Relaxed structures: WReS2Te2

In WReS2Te2, every W atom was replaced by Nb or Sn. Each began in the structure of WReS2Te2, and the atoms and the lattice relaxed within its symmetry.

SnReS2Te2 (P-6m2), unstable to distortion according to a learned potential, relaxed in PBE+D3(BJ) (VASP):
{"group": "P-6m2", "cell": {"a": 3.308, "c": 14.438}, "sites": [["Re", "1d", "1/3", "2/3", 0.5], ["S", "2i", "2/3", "1/3", 0.3994], ["Sn", "1e", "2/3", "1/3", 0], ["Te", "2h", "1/3", "2/3", 0.1843]]}
